Relaxed structures from a DFT study of interstitial Au in SnO2 (P42/mnm)

They can include metastable forms and reference structures, such as a clean host or a free molecule. Learned potentials proposed many of the starting structures, and made any amorphous part.

A periodic cell (AuO48Sn24, charge +3), relaxed in r2SCAN:
73
Lattice="9.5187 0 0 0 9.5187 0 0 0 9.6027" pbc="T T T"
Sn 4.799 0.058 0.027
O 1.56 1.195 0.004
O 3.237 3.281 0.011
Sn 4.725 4.675 0.018
Sn 9.501 4.822 0.011
O 3.279 8.171 0.04
Sn 9.474 9.427 -0.001
O 6.196 6.112 0.054
O 3.913 1.024 1.59
O 8.674 0.964 1.592
Sn 2.303 2.328 1.589
Sn 7.18 2.394 1.589
O 5.613 3.727 1.589
O 0.851 3.79 1.593
O 3.819 5.662 1.592
O 8.66 5.801 1.591
Sn 2.37 7.099 1.591
Sn 7.111 7.142 1.59
O 0.801 8.428 1.59
O 5.655 8.569 1.59
O 6.197 6.112 3.127
O 3.279 8.171 3.14
Sn 4.801 0.057 3.153
O 1.562 1.192 3.174
O 6.324 1.412 3.193
O 3.237 3.28 3.17
O 7.946 3.463 3.185
Sn 4.729 4.672 3.165
Sn 9.5 4.824 3.174
O 7.939 8.095 3.218
Sn 9.476 9.425 3.182
O 1.523 6.193 3.261
O 0.811 3.528 4.471
Sn 2.429 2.232 4.697
Sn 6.925 7.09 4.715
Sn 2.573 7.213 4.748
O 3.99 1.012 4.807
O 8.685 0.984 4.759
Sn 7.165 2.422 4.763
O 5.565 3.725 4.839
O 3.948 5.73 4.763
O 8.581 5.819 4.778
O 5.602 8.573 4.778
O 0.764 8.331 4.945
Sn 4.849 0.056 6.392
Sn 9.487 0.138 6.393
O 1.62 1.286 6.392
O 6.392 1.41 6.391
O 8.138 3.361 6.391
O 2.855 3.501 6.388
Au 0.587 3.735 6.391
Sn 4.697 4.74 6.389
O 1.793 6.132 6.392
O 6.196 6.172 6.394
Sn 9.435 6.619 6.392
O 7.991 8.051 6.393
O 3.336 8.184 6.392
O 0.765 8.333 7.842
O 5.568 3.729 7.946
O 3.991 1.017 7.975
O 8.686 0.986 8.024
Sn 7.164 2.42 8.019
O 3.948 5.727 8.019
O 8.581 5.821 8.01
Sn 2.574 7.212 8.035
O 5.601 8.574 8.006
Sn 2.428 2.236 8.085
Sn 6.925 7.094 8.071
O 0.83 3.551 8.308
O 1.524 6.194 9.524
O 6.322 1.413 9.589
O 7.958 3.452 9.596
O 7.938 8.099 9.567

A periodic cell (AuO48Sn24, charge +1), relaxed in r2SCAN:
73
Lattice="9.5187 0 0 0 9.5187 0 0 0 9.6027" pbc="T T T"
Sn 4.723 0.026 0.027
O 6.209 1.447 0.037
O 3.291 3.301 -0.001
Sn 0.075 4.742 0.026
Sn 4.719 4.77 0.013
O 1.536 6.184 0.022
O 3.326 8.062 -0.001
Sn 0.052 9.491 0.025
O 8.066 8.093 0.057
O 3.82 0.928 1.609
O 8.61 0.91 1.602
Sn 2.379 2.378 1.602
Sn 7.181 2.389 1.6
O 0.942 3.837 1.629
O 5.731 3.853 1.561
O 3.846 5.666 1.626
O 8.571 5.656 1.569
Sn 2.417 7.131 1.608
Sn 7.118 7.124 1.61
O 0.96 8.58 1.605
O 5.691 8.608 1.6
Sn 4.782 0.021 3.188
O 1.447 1.437 3.184
O 6.204 1.501 3.182
O 3.357 3.256 3.19
O 8.078 3.313 3.208
Sn 4.801 4.714 3.187
Sn 9.501 4.795 3.192
O 6.226 6.193 3.208
O 1.427 6.252 3.192
O 8.092 8.013 3.192
O 3.338 8.074 3.187
Sn 0.005 9.487 3.193
O 0.988 3.836 4.717
O 3.78 5.651 4.71
O 8.573 0.85 4.778
O 3.83 0.916 4.787
Sn 2.381 2.337 4.766
Sn 7.157 2.345 4.784
Sn 2.409 7.169 4.765
Sn 7.13 7.154 4.79
O 0.945 8.583 4.796
O 5.724 8.66 4.775
O 5.723 3.864 4.854
O 8.597 5.655 4.856
Sn 0.212 4.715 6.344
Sn 4.6 4.798 6.344
O 5.952 6.447 6.328
Sn 4.738 0.005 6.376
O 1.452 1.447 6.39
O 6.203 1.45 6.386
O 8.287 3.039 6.361
O 3.235 3.305 6.374
O 1.574 6.193 6.37
O 3.325 8.058 6.394
O 8.067 8.055 6.394
Sn 0.029 9.5 6.381
Au 7.273 4.842 7.457
O 8.588 0.784 8.017
O 3.829 0.924 7.994
Sn 7.163 2.183 8.02
Sn 2.39 2.348 8.001
O 5.518 3.69 7.974
O 0.957 3.818 8.008
O 3.82 5.677 8.008
Sn 2.392 7.153 8.01
Sn 7.115 7.35 8.043
O 0.955 8.588 7.998
O 5.689 8.726 8.016
O 8.946 5.957 8.052
O 1.451 1.459 9.601
O 8.123 3.246 9.575
O 6.154 6.284 9.596

A periodic cell (AuO48Sn24, charge +1), relaxed in r2SCAN:
73
Lattice="9.5187 0 0 0 9.5187 0 0 0 9.6027" pbc="T T T"
Sn 4.768 0.04 -0.001
O 1.46 1.455 0.012
O 8.068 3.317 0.01
O 6.215 6.235 0.066
O 3.299 8.063 0.059
O 3.838 0.935 1.606
O 8.593 0.936 1.612
Sn 2.367 2.386 1.601
Sn 7.164 2.386 1.598
O 0.939 3.839 1.611
O 5.697 3.83 1.6
O 3.616 5.421 1.573
O 8.7 5.71 1.595
Sn 2.188 7.125 1.57
Sn 7.319 7.171 1.571
O 0.815 8.582 1.594
O 5.948 8.856 1.555
Au 4.694 7.196 2.465
Sn 0.002 0.027 3.227
O 1.454 1.455 3.213
O 6.211 1.572 3.231
O 3.324 3.201 3.235
O 8.07 3.32 3.21
Sn 4.772 4.59 3.243
Sn 0.003 4.745 3.222
O 6.439 6.02 3.231
O 1.455 6.211 3.225
O 8.075 8.077 3.226
Sn 4.759 0.202 3.26
O 3.011 8.345 3.279
O 8.595 0.938 4.817
Sn 2.345 2.372 4.841
Sn 7.181 2.407 4.84
O 0.93 3.842 4.816
O 3.833 5.681 4.772
O 8.645 5.712 4.827
Sn 2.341 7.143 4.837
Sn 7.175 7.15 4.829
O 0.858 8.571 4.837
O 5.698 8.625 4.785
O 3.853 0.981 4.884
O 5.683 3.814 4.868
Sn 9.501 0.002 6.425
O 1.44 1.453 6.423
O 6.241 1.453 6.418
O 3.282 3.329 6.418
O 8.085 3.323 6.421
Sn 0.018 4.773 6.422
Sn 4.729 4.788 6.417
O 1.48 6.214 6.438
O 6.191 6.238 6.394
O 3.33 8.058 6.398
O 8.039 8.078 6.435
Sn 4.796 9.506 6.428
O 3.83 0.904 8.001
O 8.588 0.95 8.008
Sn 2.387 2.368 8.006
Sn 7.139 2.407 8.005
O 0.935 3.825 8.006
O 5.702 3.876 7.992
O 3.853 5.712 8.031
O 8.571 5.661 8.012
Sn 7.117 7.113 8.008
Sn 2.409 7.178 8.009
O 0.949 8.627 8.012
O 5.674 8.577 8.033
O 1.419 6.226 9.549
O 8.117 8.053 9.545
Sn 9.508 0.043 9.589
O 6.191 1.526 9.593
O 3.334 3.25 9.594
Sn 0.015 4.73 9.59
Sn 4.767 4.731 9.598

A periodic cell (AuO48Sn24, charge +4, net moment 1 μB), relaxed in HSE06:
73
Lattice="9.5187 0 0 0 9.5187 0 0 0 9.6027" pbc="T T T"
Au 2.377 0.009 0
Sn 9.111 0.086 0.03
O 6.383 1.454 -0.001
O 1.303 1.625 0.005
O 3.301 3.324 0.002
Sn 4.798 4.761 0.001
O 6.188 6.242 0.002
O 7.891 8.082 0.001
O 3.679 0.816 1.331
O 0.925 8.631 1.477
Sn 7.134 2.472 1.641
O 0.91 3.93 1.617
O 5.678 3.86 1.6
O 3.826 5.618 1.611
O 8.593 5.685 1.602
Sn 7.131 7.07 1.645
O 8.554 0.972 1.687
Sn 2.375 2.59 1.653
Sn 2.343 6.957 1.662
O 5.702 8.586 1.657
O 1.496 1.473 3.14
O 3.252 8.063 3.143
Sn 0.025 0.033 3.226
O 6.111 1.475 3.153
O 3.363 3.289 3.229
O 8.036 3.303 3.236
Sn 4.793 4.782 3.231
Sn 9.466 4.763 3.239
O 6.222 6.242 3.237
O 8.121 8.065 3.175
Sn 4.737 9.472 3.224
O 1.399 6.233 3.255
O 3.786 0.869 4.786
O 8.586 0.937 4.797
Sn 7.081 2.343 4.795
Sn 2.369 2.368 4.792
O 0.92 3.824 4.8
O 5.693 3.841 4.795
O 3.835 5.713 4.803
O 8.581 5.695 4.808
Sn 2.386 7.168 4.811
Sn 7.192 7.194 4.808
O 5.688 8.599 4.806
O 0.969 8.667 4.817
O 3.356 3.304 6.348
Sn 0.018 0.064 6.379
O 6.152 1.471 6.428
O 8.051 3.294 6.365
Sn 4.807 4.773 6.364
Sn 9.481 4.754 6.372
O 1.392 6.247 6.374
O 6.237 6.233 6.367
O 8.162 8.061 6.45
Sn 4.729 9.503 6.377
O 1.502 1.473 6.46
O 3.259 8.063 6.463
O 8.571 0.949 7.946
Sn 2.412 2.579 7.941
Sn 2.38 6.945 7.95
O 5.72 8.564 7.916
Sn 7.143 2.466 7.958
O 0.929 3.918 7.991
O 5.68 3.851 8.001
O 3.845 5.606 7.986
O 8.596 5.676 8.003
Sn 7.139 7.063 7.963
O 3.829 0.905 8.126
O 1.075 8.719 8.271
O 8.085 3.293 9.601
Sn 9.475 4.775 9.601
O 1.453 6.212 9.601
O 3.451 7.911 9.598
Sn 5.163 9.45 9.573

A periodic cell (AuO48Sn24, charge +3), relaxed in HSE06:
73
Lattice="9.5187 0 0 0 9.5187 0 0 0 9.6027" pbc="T T T"
Au 2.378 0.007 0.001
O 6.391 1.462 0.001
O 1.312 1.632 0.013
O 3.297 3.332 0.008
Sn 4.785 4.764 0.004
O 6.197 6.219 0.005
Sn 9.157 0.033 0.084
O 3.679 0.838 1.336
Sn 7.139 2.472 1.633
Sn 2.358 2.574 1.648
O 0.899 3.926 1.622
O 5.663 3.852 1.601
O 3.805 5.642 1.609
O 8.595 5.7 1.604
Sn 7.116 7.085 1.645
O 0.754 8.502 1.601
O 5.681 8.606 1.609
O 8.558 0.985 1.697
Sn 2.294 6.998 1.665
O 1.489 1.455 3.143
O 3.241 8.081 3.144
O 6.131 1.474 3.152
O 3.339 3.299 3.222
O 8.034 3.322 3.227
Sn 4.768 4.784 3.221
Sn 9.467 4.779 3.24
O 6.208 6.229 3.229
O 8.036 8.084 3.21
Sn 0.012 9.51 3.236
Sn 4.739 9.481 3.196
O 1.429 6.203 3.279
O 3.802 0.895 4.759
O 8.615 0.946 4.806
Sn 2.355 2.36 4.784
Sn 7.11 2.355 4.786
O 0.904 3.812 4.795
O 5.689 3.834 4.784
O 3.85 5.724 4.808
O 8.585 5.702 4.819
Sn 2.4 7.176 4.818
Sn 7.163 7.181 4.816
O 0.952 8.642 4.843
O 5.658 8.591 4.796
O 3.325 3.333 6.325
Sn 4.743 0.025 6.366
Sn 0.015 0.055 6.407
O 6.237 1.452 6.393
O 8.066 3.307 6.374
Sn 4.807 4.757 6.362
Sn 9.505 4.752 6.381
O 1.417 6.238 6.381
O 6.24 6.213 6.375
O 1.513 1.455 6.458
O 3.265 8.081 6.46
O 8.142 8.062 6.451
Sn 2.461 2.537 7.938
O 5.715 8.55 7.905
O 8.592 0.93 7.995
O 4 1.033 8.001
Sn 7.157 2.452 7.958
O 5.679 3.837 7.998
O 0.949 3.893 7.993
O 3.856 5.611 7.981
O 8.611 5.684 8.002
Sn 2.397 6.962 7.956
Sn 7.134 7.063 7.969
O 1.076 8.699 8.268
Sn 5.117 9.501 9.518
O 8.077 3.316 9.599
Sn 9.488 4.771 9.599
O 1.458 6.203 9.595
O 3.445 7.904 9.591
O 7.88 8.076 9.602

A periodic cell (AuO48Sn24, charge +2, net moment 1 μB), relaxed in HSE06:
73
Lattice="9.5187 0 0 0 9.5187 0 0 0 9.6027" pbc="T T T"
Au 2.377 0.008 0
Sn 9.203 0.011 0.017
O 6.381 1.465 0.001
O 1.293 1.675 0.002
O 3.302 3.331 0.003
O 8.076 3.323 -0.001
Sn 4.776 4.768 0.001
Sn 9.497 4.768 -0.001
O 6.197 6.213 0.001
O 7.894 8.07 -0.001
O 3.897 0.988 1.535
Sn 2.401 2.539 1.65
Sn 7.152 2.451 1.633
O 5.673 3.842 1.602
O 0.929 3.916 1.621
O 3.816 5.625 1.619
O 8.596 5.695 1.603
Sn 7.119 7.091 1.635
O 0.803 8.511 1.572
O 5.695 8.59 1.633
O 8.573 0.956 1.651
Sn 2.334 7.005 1.651
O 1.492 1.447 3.148
O 3.257 8.088 3.147
Sn 4.744 0.014 3.2
O 6.205 1.468 3.192
O 8.058 3.321 3.22
Sn 4.776 4.765 3.225
Sn 9.491 4.776 3.228
O 6.211 6.217 3.219
O 8.049 8.074 3.203
Sn 0.007 9.513 3.212
O 3.315 3.322 3.251
O 1.442 6.207 3.26
O 3.807 0.91 4.794
O 8.631 0.941 4.805
Sn 2.346 2.359 4.799
Sn 7.136 2.364 4.798
O 0.894 3.808 4.8
O 5.694 3.835 4.799
O 3.861 5.728 4.802
O 8.579 5.702 4.804
Sn 2.409 7.177 4.804
Sn 7.137 7.172 4.803
O 0.948 8.626 4.809
O 5.643 8.595 4.798
O 3.312 3.33 6.343
Sn 0.011 0.003 6.403
Sn 4.748 0.023 6.391
O 6.225 1.462 6.4
O 8.062 3.318 6.383
Sn 4.783 4.76 6.375
Sn 9.497 4.771 6.377
O 1.439 6.213 6.352
O 6.215 6.215 6.383
O 8.068 8.068 6.411
O 1.498 1.447 6.456
O 3.263 8.089 6.455
O 8.579 0.946 7.97
O 3.952 1.025 8.031
Sn 7.154 2.446 7.968
Sn 2.421 2.531 7.951
O 5.677 3.841 8.001
O 0.938 3.911 7.984
O 3.826 5.62 7.982
O 8.6 5.694 8
Sn 2.354 6.997 7.952
Sn 7.121 7.085 7.97
O 5.7 8.58 7.952
O 0.858 8.547 8.068
Sn 5.07 0.006 9.586
O 1.452 6.205 9.6
O 3.462 7.86 9.601

A periodic cell (AuO48Sn24, charge +1), relaxed in HSE06:
73
Lattice="9.5187 0 0 0 9.5187 0 0 0 9.6027" pbc="T T T"
O 6.419 1.473 0
O 1.402 1.576 0.002
O 3.31 3.338 0
O 8.092 3.333 0
Sn 0.003 4.757 0
Sn 4.788 4.763 0
O 1.463 6.179 -0.001
O 6.231 6.192 0
O 7.918 8.076 0
Au 2.506 9.392 0.004
Sn 9.308 9.486 0
O 8.625 0.952 1.621
O 4.05 1.121 1.638
Sn 7.19 2.438 1.635
Sn 2.45 2.486 1.647
O 5.7 3.828 1.604
O 0.945 3.866 1.615
O 3.835 5.603 1.63
O 8.624 5.695 1.607
Sn 2.358 7.01 1.644
Sn 7.136 7.098 1.628
O 0.762 8.45 1.607
O 5.707 8.598 1.619
O 3.282 8.093 3.147
Sn 4.78 0.029 3.207
O 1.522 1.418 3.154
O 6.297 1.441 3.213
O 8.083 3.332 3.218
Sn 4.792 4.745 3.224
Sn 0.011 4.769 3.222
O 6.231 6.2 3.21
O 8.031 8.081 3.211
Sn 0.02 9.497 3.206
O 3.298 3.344 3.264
O 1.491 6.181 3.258
O 3.851 0.93 4.801
O 8.678 0.946 4.801
Sn 2.359 2.346 4.802
Sn 7.183 2.367 4.801
O 0.897 3.788 4.802
O 5.71 3.817 4.801
O 3.902 5.732 4.801
O 8.61 5.702 4.801
Sn 2.444 7.177 4.801
Sn 7.139 7.151 4.801
O 0.95 8.588 4.801
O 5.646 8.578 4.802
O 3.299 3.343 6.34
O 1.491 6.181 6.345
Sn 4.78 0.03 6.396
O 1.522 1.418 6.449
O 6.297 1.442 6.39
O 8.084 3.331 6.385
Sn 4.792 4.745 6.379
Sn 0.011 4.769 6.381
O 6.232 6.199 6.393
O 8.033 8.08 6.392
Sn 0.02 9.497 6.397
O 3.282 8.093 6.455
O 8.624 0.952 7.982
O 4.049 1.12 7.966
Sn 7.19 2.438 7.968
Sn 2.449 2.485 7.957
O 5.7 3.828 7.999
O 0.945 3.866 7.988
O 3.836 5.604 7.973
O 8.624 5.695 7.995
Sn 2.359 7.01 7.958
Sn 7.136 7.098 7.975
O 0.766 8.454 7.997
O 5.707 8.598 7.982
Sn 5.048 0.079 9.602
O 3.539 7.702 9.601

A periodic cell (AuO48Sn24, charge +4, net moment 1 μB), relaxed in DD-RSH-CAM:
73
Lattice="9.5187 0 0 0 9.5187 0 0 0 9.6027" pbc="T T T"
Au 2.378 0.008 0
Sn 9.118 0.069 0.029
O 1.316 1.627 0.005
O 3.293 3.326 -0.001
Sn 4.802 4.754 0.001
Sn 9.472 4.782 -0.001
O 1.462 6.21 0.001
O 6.195 6.236 0.002
O 7.898 8.069 0.002
O 3.671 0.815 1.317
O 0.928 8.634 1.483
Sn 7.137 2.47 1.638
O 0.901 3.93 1.614
O 5.678 3.858 1.603
O 3.836 5.618 1.609
O 8.591 5.684 1.605
Sn 7.127 7.07 1.643
O 8.553 0.963 1.678
Sn 2.365 2.596 1.65
Sn 2.353 6.953 1.665
O 5.702 8.598 1.653
O 1.488 1.481 3.143
O 3.264 8.057 3.15
Sn 0.016 0.036 3.225
O 6.122 1.474 3.156
O 3.353 3.291 3.225
O 8.034 3.303 3.232
Sn 4.789 4.781 3.23
Sn 9.47 4.763 3.237
O 6.223 6.242 3.235
O 8.112 8.065 3.178
Sn 4.755 9.462 3.236
O 1.407 6.231 3.253
O 3.795 0.87 4.787
O 8.581 0.941 4.79
Sn 2.371 2.374 4.792
Sn 7.082 2.353 4.796
O 0.916 3.829 4.799
O 5.687 3.843 4.795
O 3.838 5.707 4.804
O 8.586 5.693 4.808
Sn 2.384 7.162 4.811
Sn 7.191 7.183 4.807
O 5.692 8.595 4.813
O 0.96 8.666 4.816
O 3.348 3.304 6.349
Sn 0 0.073 6.367
O 6.161 1.471 6.426
O 8.05 3.294 6.368
Sn 4.803 4.772 6.366
Sn 9.484 4.755 6.373
O 1.402 6.245 6.378
O 6.24 6.233 6.371
O 8.152 8.062 6.447
Sn 4.739 9.5 6.378
O 1.491 1.479 6.453
O 3.267 8.055 6.459
Sn 2.402 2.584 7.938
O 5.72 8.573 7.925
O 8.572 0.938 7.95
Sn 7.146 2.465 7.96
O 0.919 3.918 7.994
O 5.682 3.852 7.998
O 3.854 5.606 7.989
O 8.596 5.678 8
Sn 2.389 6.941 7.953
Sn 7.136 7.066 7.965
O 3.827 0.902 8.12
O 1.084 8.722 8.285
O 6.375 1.468 9.601
O 8.079 3.3 9.6
O 3.439 7.909 9.598
Sn 5.155 9.467 9.575

A periodic cell (AuO48Sn24, charge +3), relaxed in DD-RSH-CAM:
73
Lattice="9.5187 0 0 0 9.5187 0 0 0 9.6027" pbc="T T T"
Au 2.377 0.01 0.001
O 1.324 1.637 0.013
O 3.296 3.331 0.004
Sn 4.789 4.759 0.004
O 6.199 6.218 0.005
O 7.892 8.057 0.003
Sn 9.159 0.019 0.082
O 3.674 0.833 1.324
Sn 7.142 2.469 1.631
Sn 2.351 2.578 1.643
O 0.895 3.929 1.619
O 5.668 3.855 1.603
O 3.811 5.639 1.608
O 8.59 5.693 1.608
Sn 7.113 7.082 1.644
O 0.763 8.515 1.611
O 5.683 8.618 1.607
O 8.551 0.974 1.688
Sn 2.3 6.993 1.669
O 1.481 1.466 3.146
O 6.137 1.476 3.153
O 3.333 3.298 3.217
O 8.034 3.318 3.225
Sn 4.766 4.783 3.22
Sn 9.47 4.777 3.24
O 6.205 6.233 3.228
O 3.253 8.071 3.151
O 8.035 8.075 3.211
Sn 0.004 9.51 3.235
Sn 4.755 9.472 3.207
O 1.43 6.206 3.278
O 3.807 0.893 4.758
O 8.607 0.943 4.798
Sn 2.358 2.365 4.782
Sn 7.108 2.361 4.787
O 0.905 3.82 4.796
O 5.687 3.84 4.784
O 3.849 5.716 4.807
O 8.586 5.696 4.819
Sn 2.396 7.17 4.821
Sn 7.165 7.175 4.816
O 0.948 8.643 4.844
O 5.667 8.593 4.805
O 3.325 3.33 6.325
Sn 4.75 0.026 6.368
Sn -0.001 0.064 6.395
O 6.239 1.461 6.392
O 8.068 3.303 6.375
Sn 4.803 4.759 6.364
Sn 9.507 4.753 6.383
O 1.421 6.237 6.386
O 6.239 6.218 6.377
O 8.137 8.06 6.45
O 1.502 1.465 6.452
O 3.274 8.07 6.457
Sn 2.454 2.543 7.934
O 5.722 8.562 7.915
O 8.591 0.918 7.996
O 3.991 1.02 7.992
Sn 7.16 2.453 7.959
O 5.684 3.843 7.995
O 0.944 3.896 7.995
O 3.86 5.608 7.984
O 8.605 5.681 8
Sn 2.404 6.958 7.958
Sn 7.132 7.067 7.972
O 1.082 8.703 8.28
Sn 5.115 9.517 9.52
O 6.381 1.479 9.6
O 8.075 3.318 9.598
Sn 9.484 4.777 9.599
O 1.46 6.206 9.599
O 3.431 7.9 9.591

A periodic cell (AuO48Sn24, charge +2, net moment 1 μB), relaxed in DD-RSH-CAM:
73
Lattice="9.5187 0 0 0 9.5187 0 0 0 9.6027" pbc="T T T"
Au 2.377 0.009 0
Sn 9.21 0.005 0.021
O 6.371 1.473 0
O 1.311 1.679 0.002
O 3.301 3.333 0.002
O 8.072 3.323 -0.001
Sn 4.782 4.765 0.002
O 6.201 6.213 0.001
O 7.903 8.062 0
O 3.876 0.963 1.53
O 8.565 0.947 1.647
Sn 2.392 2.539 1.647
Sn 7.151 2.453 1.633
O 5.675 3.846 1.604
O 0.922 3.918 1.62
O 3.821 5.624 1.617
O 8.594 5.692 1.604
Sn 7.118 7.088 1.635
O 0.81 8.53 1.583
O 5.701 8.601 1.625
Sn 2.338 7.006 1.65
Sn 4.742 0.01 3.202
O 1.482 1.464 3.153
O 6.203 1.472 3.189
O 3.311 3.323 3.242
O 8.054 3.318 3.22
Sn 4.776 4.766 3.224
Sn 9.489 4.775 3.228
O 6.213 6.22 3.22
O 3.264 8.071 3.152
O 8.047 8.068 3.202
Sn 0.007 9.514 3.219
O 1.444 6.206 3.254
O 3.811 0.913 4.79
O 8.622 0.934 4.806
Sn 2.35 2.363 4.798
Sn 7.134 2.364 4.798
O 0.896 3.819 4.801
O 5.691 3.838 4.798
O 3.858 5.717 4.802
O 8.582 5.698 4.805
Sn 2.405 7.173 4.804
Sn 7.14 7.172 4.805
O 0.944 8.623 4.813
O 5.651 8.602 4.797
O 3.311 3.33 6.349
Sn 0.013 0.008 6.401
Sn 4.748 0.021 6.384
O 6.226 1.468 6.401
O 8.061 3.316 6.383
Sn 4.785 4.76 6.374
Sn 9.497 4.77 6.379
O 1.443 6.213 6.361
O 6.219 6.218 6.383
O 8.071 8.064 6.414
O 1.49 1.465 6.451
O 3.272 8.071 6.45
O 8.573 0.935 7.978
O 3.945 1.006 8.02
Sn 7.155 2.448 7.967
Sn 2.417 2.53 7.953
O 5.679 3.844 7.999
O 0.934 3.911 7.986
O 3.832 5.617 7.983
O 8.598 5.69 7.999
Sn 2.363 6.997 7.956
Sn 7.122 7.083 7.97
O 5.708 8.589 7.956
O 0.878 8.573 8.072
Sn 5.064 0.013 9.582
Sn 9.492 4.771 9.601
O 1.454 6.203 9.601
O 3.443 7.856 9.601

A periodic cell (AuO48Sn24, charge +1), relaxed in DD-RSH-CAM:
73
Lattice="9.5187 0 0 0 9.5187 0 0 0 9.6027" pbc="T T T"
Sn 5.051 0.088 -0.001
O 6.402 1.495 0
O 1.407 1.598 0.002
O 3.321 3.332 0
O 8.095 3.328 0
Sn 0.001 4.758 0
Sn 4.796 4.759 0
O 1.455 6.18 0
O 6.23 6.196 0
O 7.932 8.056 0
Au 2.501 9.405 0.003
Sn 9.306 9.478 0
O 8.614 0.94 1.617
O 4.036 1.104 1.644
Sn 7.193 2.437 1.634
Sn 2.446 2.492 1.648
O 5.709 3.836 1.607
O 0.945 3.875 1.616
O 3.841 5.599 1.628
O 8.617 5.685 1.61
Sn 2.36 7 1.645
Sn 7.135 7.097 1.626
O 0.776 8.468 1.611
O 5.712 8.606 1.614
Sn 4.784 0.028 3.208
O 1.512 1.436 3.159
O 6.291 1.453 3.211
O 8.09 3.321 3.219
Sn 4.794 4.747 3.224
Sn 0.011 4.767 3.222
O 6.229 6.208 3.211
O 3.291 8.077 3.151
O 8.036 8.069 3.209
Sn 0.018 9.497 3.206
O 3.307 3.338 3.261
O 1.486 6.185 3.256
O 3.85 0.924 4.801
O 8.665 0.931 4.801
Sn 2.365 2.352 4.802
Sn 7.18 2.365 4.801
O 0.906 3.802 4.802
O 5.716 3.826 4.802
O 3.895 5.718 4.802
O 8.608 5.694 4.801
Sn 2.439 7.172 4.801
Sn 7.142 7.152 4.801
O 0.951 8.593 4.801
O 5.658 8.591 4.802
O 3.307 3.337 6.343
O 1.486 6.185 6.347
Sn 4.783 0.029 6.395
O 1.512 1.436 6.444
O 6.291 1.454 6.392
O 8.09 3.321 6.384
Sn 4.794 4.747 6.379
Sn 0.011 4.767 6.381
O 6.23 6.208 6.391
O 8.037 8.069 6.394
Sn 0.018 9.498 6.397
O 3.291 8.077 6.45
O 8.614 0.94 7.986
O 4.035 1.103 7.959
Sn 7.193 2.437 7.969
Sn 2.446 2.491 7.956
O 5.709 3.836 7.996
O 0.946 3.875 7.987
O 3.842 5.6 7.975
O 8.616 5.684 7.993
Sn 2.36 7.001 7.957
Sn 7.135 7.096 7.976
O 0.779 8.47 7.992
O 5.712 8.606 7.987
O 3.504 7.693 9.602
